Computed properties of BaSeTe (Cc)

BaSeTe was built from BaSeS (Cc; itself made from BaSe2 by substitution) by replacing S by Te.

Method
We optimised the atoms and lattice with plane-wave PBEsol in VASP, keeping the symmetry. We then ran the hybrid HSE06@PBE (GPAW) and GLLB-SC (GPAW) on the result. For comparison we relaxed it with the machine-learned potential MACE-MPA-0.

Computing times, on virtual CPUs of a shared server
Method | k-points | One run
PBEsol (VASP) | 6×6×3 | not given
GLLB-SC (GPAW) | 6×6×3 | 3.8 min on 2 CPUs
HSE06@PBE (GPAW) | 3×3×2 | 85 s on 2 CPUs
MACE-MPA-0 | n/a | under 1 s on 1 CPU
One run is the wall time to compute the 6-atom cell from scratch, at fixed geometry with those k-points, plus any analysis of its bands, orbitals and charges, which differs between methods.

Spin-orbit coupling is left out of the properties listed below, though the crystal holds Te.

Structure
The crystal is monoclinic, Cc (No. 9), with a = 10.066 Å, b = 5.068 Å, c = 9.509 Å, β = 116.9°. Its sites are Te 4a (0.3466, 0.117, 0.971); Se 4a (0.1531, 0.390, 0.030); Ba 4a (0.0003, 0.117, 0.248). Ba has 4 Se at 3.36 to 3.52 and 4 Te at 3.37 to 3.48 Å.

Properties
Property | Method and value
Band gap (eV) | PBEsol gives 0.37, HSE06@PBE gives 1.05, GLLB-SC gives 1.09
Formation energy (eV/atom) | PBEsol gives −1.246, MACE-MPA-0 gives −1.287
Volume per atom (Å³) | PBEsol gives 36.06, MACE-MPA-0 gives 38.76
Bulk modulus (GPa) | MACE-MPA-0 gives 27
Harmonic-mean electron mass (m_e) | PBEsol gives 0.128, GLLB-SC gives 0.148

In PBEsol the gap is indirect; the valence edge is mainly Se p and Te p; the conduction edge is mainly Te p and Se p.

Stability
At 0 K, MACE-MPA-0 finds no imaginary vibration in a supercell of 24 atoms.